ZrClBr2 (Cmcm)

This crystal was built from ZrIBr2 (Cmcm) by replacing I by Cl.

Method
We optimised the atoms and lattice with plane-wave r2SCAN+D3(BJ) in VASP, keeping the symmetry. We then ran LDA (GPAW) on the result. For comparison we relaxed it with rev-vdW-DF2 (VASP).

Computing times, on virtual CPUs of a shared Intel Xeon server
Method | k-points | One run
r2SCAN+D3(BJ) (VASP) | 6×6×6 | not given
r2SCAN+D3(BJ) (GPAW) | 6×6×6 | 5.5 min on 8 CPUs
rev-vdW-DF2 (VASP) | 6×6×6 | not given
LDA (GPAW) | 6×6×6 | 5 min on 2 CPUs
r2SCAN+rVV10 (VASP) | 6×6×6 | not given
SCAN+rVV10 (VASP) | 6×6×6 | not given
One run is the wall time to compute the 8-atom cell from scratch, at fixed geometry with those k-points, plus any analysis of its bands, orbitals and charges, which differs between methods.

The formation energy's elemental references include the Br2 molecule. The density of states is a broadened average over interpolated bands, and can be 20% or more from the value at the Fermi level itself. A review of the runs doubts the band gap and density of states from r2SCAN+D3(BJ) (VASP), vdW-DF2 (SIESTA), r2SCAN+rVV10 (VASP) and SCAN+rVV10 (VASP), as the cell's symmetry or starting geometry may have kept it from a lower structure.

Structure
{"space_group": "Cmcm (No. 63)", "abc_angstrom": [11.807, 6.493, 6.138], "angles": [90, 90, 90], "sites": [["Br", "8g", 0.1613, 0.1741, 0.25], ["Zr", "4a", 0, 0, 0], ["Cl", "4c", 0, 0.6872, 0.25]]}

Properties
Property | Method and value
Formation energy (eV/atom) | r2SCAN+D3(BJ) gives −1.892, rev-vdW-DF2 gives −1.749
Volume per atom (Å³) | r2SCAN+D3(BJ) gives 29.41, rev-vdW-DF2 gives 28.98
Density of states within 0.4 eV of E_F (states/eV per atom) | r2SCAN+D3(BJ) gives 0.56, rev-vdW-DF2 gives 0.69, LDA gives 0.74

It has no band gap in r2SCAN+D3(BJ), and the states at the Fermi level are mainly Zr d. Local-orbital vdW-DF2 in the program SIESTA disagrees on the volume per atom, giving 31.60 Å³. The hybrid HSE06+D3(BJ) in the program VASP has no result, as it failed a test of convergence.